Relaxed structures: ScAlIn2N4

In strained ScAlIn2N4, one In atom in 8 (site 2 of 2) was replaced by Cd or Sn. All runs used one cell of 32 atoms, in which the atoms and the lattice normal to the strained plane relaxed.

ScAlIn2N4 (P2/m), under -1% of biaxial strain in the (001) plane (on the ordered crystal's own axes), relaxed in PBE:
{"group": "P2/m", "cell": {"a": 5.469, "b": 3.17, "c": 5.552, "beta": 109.1}, "sites": [["Al", "1g", 0.5, 0, 0.5], ["In", "1a", 0, 0, 0], ["In", "1f", 0, 0.5, 0.5], ["N", "2m", 0.2687, 0, 0.7494], ["N", "2n", 0.2772, 0.5, 0.2736], ["Sc", "1e", 0.5, 0.5, 0]]}

Cd substituting for In (site 2 of 2) in ScAlIn2N4 (P2/m), under -1% of biaxial strain in the (001) plane (on the ordered crystal's own axes), 1 in 8, relaxed in PBE:
{"group": "C2/m", "cell": {"a": 10.939, "b": 12.679, "c": 6.403, "beta": 124.9}, "sites": [["Al", "8j", 0.2472, 0.1244, 0.498], ["Cd", "2c", 0, 0, 0.5], ["In", "2d", 0, 0.5, 0.5], ["In", "4h", 0, 0.2493, 0.5], ["In", "8j", 0.2478, 0.1245, 0.9967], ["N", "4i", 0.2436, 0.5, 0.2733], ["N", "4i", 0.2478, 0, 0.2713], ["N", "8j", 0.0087, 0.3755, 0.251], ["N", "8j", 0.0117, 0.1278, 0.2461], ["N", "8j", 0.249, 0.2513, 0.2741], ["Sc", "2a", 0, 0, 0], ["Sc", "2b", 0, 0.5, 0], ["Sc", "4g", 0, 0.2515, 0]]}

Sn substituting for In (site 2 of 2) in ScAlIn2N4 (P2/m), under -1% of biaxial strain in the (001) plane (on the ordered crystal's own axes), 1 in 8, relaxed in PBE:
{"group": "C2/m", "cell": {"a": 10.939, "b": 12.679, "c": 6.425, "beta": 124.72}, "sites": [["Al", "8j", 0.249, 0.3744, 0.5003], ["In", "2d", 0, 0.5, 0.5], ["In", "4h", 0, 0.2508, 0.5], ["In", "8j", 0.2486, 0.3745, 0.9968], ["N", "4i", 0.2461, 0, 0.721], ["N", "4i", 0.2488, 0, 0.2755], ["N", "8j", 0.0119, 0.1216, 0.2605], ["N", "8j", 0.0134, 0.3746, 0.2522], ["N", "8j", 0.2475, 0.2487, 0.2744], ["Sc", "2a", 0, 0, 0], ["Sc", "2b", 0, 0.5, 0], ["Sc", "4g", 0, 0.2507, 0], ["Sn", "2c", 0, 0, 0.5]]}
